Relaxed structures: GaP

In GaP, every P atom was replaced by As or Sb. Each began in the structure of GaP, and the atoms and the lattice relaxed within its symmetry.

GaAs (F-43m), held on the lattice of GaP, relaxed in PBEsol (VASP):
{"group": "F-43m", "cell": {"a": 5.435}, "sites": [["As", "4c", 0.25, 0.25, 0.25], ["Ga", "4a", 0, 0, 0]]}
